Tetragonal Sr4Fe2NiPtO12 from first principles

This crystal was modelled from Sr2FeNiO6 (P4/mmm; itself made from SrCoO3 by substitution) by replacing 50% of the Ni by Pt in an ordered pattern.

PBE: plane-wave DFT (Quantum ESPRESSO), gave the structure
SevenNet-l3i5: machine-learned potential, relaxed for itself

Computing times, on virtual CPUs of a shared server
Method | k-points | One run
PBE (Quantum ESPRESSO) | 6×6×6 | 8.4 min on 16 CPUs
SevenNet-l3i5 | n/a | 2 s on 1 CPU
One run is the wall time to compute the 20-atom cell from scratch, at fixed geometry with those k-points, plus any analysis of its bands, orbitals and charges, which differs between methods.

A machine-learned potential finds that this structure, once disturbed, distorts and gains at least 15 meV per atom. The density of states is a broadened average over interpolated bands, and can be 20% or more from the value at the Fermi level itself. PBE often misses the gap of magnetic compounds like this one. The spins were started parallel, and another order may lie lower.

Tetragonal, I4/mmm (No. 139), with a = 5.536 Å, c = 15.491 Å
O 8h (0.253, 0.253, 0), 4e (0, 0, 0.3695), 4e (0, 0, 0.1291), 8f (1/4, 1/4, 1/4)
Fe 4e (0, 0, 0.2528)
Pt 2a (0, 0, 0)
Ni 2b (0, 0, 1/2)
Sr 8g (0, 1/2, 0.1266)

At 0 K, SevenNet-l3i5 finds it unstable, with imaginary vibration at the zone centre (down to 150i cm⁻¹).

Formation energy (eV/atom): PBE gives −1.724
Spin moment per atom (μB): PBE gives 0.50
Volume per atom (Å³): PBE gives 11.87, SevenNet-l3i5 gives 12.39
Density of states within 0.4 eV of E_F (states/eV per atom): PBE gives 0.43

It has no band gap in PBE, and the states at the Fermi level are mainly O p and Ni d. Local-orbital PBE in the program CP2K has no result, as it didn't converge within the allowed steps.